Relaxed structures: Hf4SnAsN2

One point defect at a time was put into Hf4SnAsN2: N vacancy; Hf-on-Sn antisite; Hf vacancy (site 2 of 2). The perfect cell has 32 atoms. Its lattice was held, and the atoms relaxed.

Hf4SnAsN2 (P-6m2), relaxed in r2SCAN (VASP):
{"group": "P-6m2", "cell": {"a": 3.335, "c": 13.203}, "sites": [["As", "1d", "1/3", "2/3", 0.5], ["Hf", "2g", 0, 0, 0.3585], ["Hf", "2h", "1/3", "2/3", 0.1782], ["N", "2i", "2/3", "1/3", 0.2679], ["Sn", "1a", 0, 0, 0]]}

Hf4SnAsN2 (P-6m2), relaxed in PBEsol (VASP):
{"group": "P-6m2", "cell": {"a": 3.305, "c": 13.194}, "sites": [["As", "1d", "1/3", "2/3", 0.5], ["Hf", "2g", 0, 0, 0.3577], ["Hf", "2h", "1/3", "2/3", 0.1777], ["N", "2i", "2/3", "1/3", 0.2666], ["Sn", "1a", 0, 0, 0]]}

A neutral N vacancy in Hf4SnAsN2 (P-6m2), 32-atom cell, relaxed in r2SCAN (VASP):
{"group": "P3m1", "cell": {"a": 6.67, "c": 13.203}, "sites": [["As", "1b", "1/3", "2/3", 0.4988], ["As", "3d", 0.3335, 0.1668, 0.5011], ["Hf", "1b", "1/3", "2/3", 0.1778], ["Hf", "1b", "1/3", "2/3", 0.8205], ["Hf", "1c", "2/3", "1/3", 0.3591], ["Hf", "1c", "2/3", "1/3", 0.6436], ["Hf", "3d", 0.1662, 0.3325, 0.6408], ["Hf", "3d", 0.168, 0.3361, 0.3581], ["Hf", "3d", 0.3335, 0.1668, 0.8229], ["Hf", "3d", 0.3373, 0.1686, 0.1779], ["N", "1a", 0, 0, 0.7319], ["N", "3d", 0.0001, 0.5001, 0.7323], ["N", "3d", 0.0006, 0.5003, 0.2676], ["Sn", "1c", "2/3", "1/3", 0.0023], ["Sn", "3d", 0.1669, 0.3337, 0.9992]]}

A neutral N vacancy in Hf4SnAsN2 (P-6m2), 32-atom cell, relaxed in PBEsol (VASP):
{"group": "P3m1", "cell": {"a": 6.61, "c": 13.194}, "sites": [["As", "1b", "1/3", "2/3", 0.4985], ["As", "3d", 0.3331, 0.1665, 0.5008], ["Hf", "1b", "1/3", "2/3", 0.1772], ["Hf", "1b", "1/3", "2/3", 0.8213], ["Hf", "1c", "2/3", "1/3", 0.3581], ["Hf", "1c", "2/3", "1/3", 0.6442], ["Hf", "3d", 0.1661, 0.3323, 0.6421], ["Hf", "3d", 0.1689, 0.3378, 0.3575], ["Hf", "3d", 0.3334, 0.1667, 0.8233], ["Hf", "3d", 0.338, 0.169, 0.1766], ["N", "1a", 0, 0, 0.7335], ["N", "3d", 0.0002, 0.5001, 0.7337], ["N", "3d", 0.5, 0, 0.2664], ["Sn", "1c", "2/3", "1/3", 0.0013], ["Sn", "3d", 0.167, 0.334, 0.9994]]}

A neutral Hf-on-Sn antisite in Hf4SnAsN2 (P-6m2), 32-atom cell, relaxed in r2SCAN (VASP):
{"group": "P-6m2", "cell": {"a": 6.67, "c": 13.203}, "sites": [["As", "1f", "2/3", "1/3", 0.5], ["As", "3k", 0.1661, 0.3322, 0.5], ["Hf", "1a", 0, 0, 0], ["Hf", "2g", 0, 0, 0.3607], ["Hf", "2i", "2/3", "1/3", 0.1763], ["Hf", "6n", 0.0012, 0.5006, 0.3603], ["Hf", "6n", 0.1633, 0.3267, 0.1816], ["N", "2h", "1/3", "2/3", 0.2699], ["N", "6n", 0.34, 0.17, 0.27], ["Sn", "3j", 0.0091, 0.5046, 0]]}

A neutral Hf-on-Sn antisite in Hf4SnAsN2 (P-6m2), 32-atom cell, relaxed in PBEsol (VASP):
{"group": "P-6m2", "cell": {"a": 6.61, "c": 13.194}, "sites": [["As", "1d", "1/3", "2/3", 0.5], ["As", "3k", 0.3343, 0.1671, 0.5], ["Hf", "1e", "2/3", "1/3", 0], ["Hf", "2h", "1/3", "2/3", 0.1766], ["Hf", "2i", "2/3", "1/3", 0.3598], ["Hf", "6n", 0.1663, 0.3326, 0.3594], ["Hf", "6n", 0.339, 0.1695, 0.1808], ["N", "2g", 0, 0, 0.2684], ["N", "6n", 0.0053, 0.5026, 0.2686], ["Sn", "3j", 0.1629, 0.3258, 0]]}

A neutral Hf vacancy (site 2 of 2) in Hf4SnAsN2 (P-6m2), 32-atom cell, relaxed in r2SCAN (VASP):
{"group": "P3m1", "cell": {"a": 6.67, "c": 13.203}, "sites": [["As", "1a", 0, 0, 0.4991], ["As", "3d", 0.5032, 0.0064, 0.4995], ["Hf", "1a", 0, 0, 0.8232], ["Hf", "1b", "1/3", "2/3", 0.3657], ["Hf", "1b", "1/3", "2/3", 0.6391], ["Hf", "3d", 0.0069, 0.5035, 0.1789], ["Hf", "3d", 0.3245, 0.1623, 0.3533], ["Hf", "3d", 0.3321, 0.1661, 0.641], ["Hf", "3d", 0.5013, 0.0025, 0.8225], ["N", "1c", "2/3", "1/3", 0.262], ["N", "1c", "2/3", "1/3", 0.7311], ["N", "3d", 0.1682, 0.3364, 0.7324], ["N", "3d", 0.1744, 0.3488, 0.27], ["Sn", "1b", "1/3", "2/3", 0.0012], ["Sn", "3d", 0.3234, 0.1617, 0.003]]}

A neutral Hf vacancy (site 2 of 2) in Hf4SnAsN2 (P-6m2), 32-atom cell, relaxed in PBEsol (VASP):
{"group": "P3m1", "cell": {"a": 6.61, "c": 13.194}, "sites": [["As", "1a", 0, 0, 0.499], ["As", "3d", 0.5032, 0.0064, 0.4993], ["Hf", "1a", 0, 0, 0.8236], ["Hf", "1b", "1/3", "2/3", 0.3642], ["Hf", "1b", "1/3", "2/3", 0.6403], ["Hf", "3d", 0.0068, 0.5034, 0.1785], ["Hf", "3d", 0.3255, 0.1627, 0.3526], ["Hf", "3d", 0.3326, 0.1663, 0.6421], ["Hf", "3d", 0.5011, 0.0021, 0.8232], ["N", "1c", "2/3", "1/3", 0.2613], ["N", "1c", "2/3", "1/3", 0.7328], ["N", "3d", 0.1678, 0.3356, 0.7337], ["N", "3d", 0.1731, 0.3462, 0.2679], ["Sn", "1b", "1/3", "2/3", 0.0011], ["Sn", "3d", 0.3235, 0.1618, 0.0032]]}
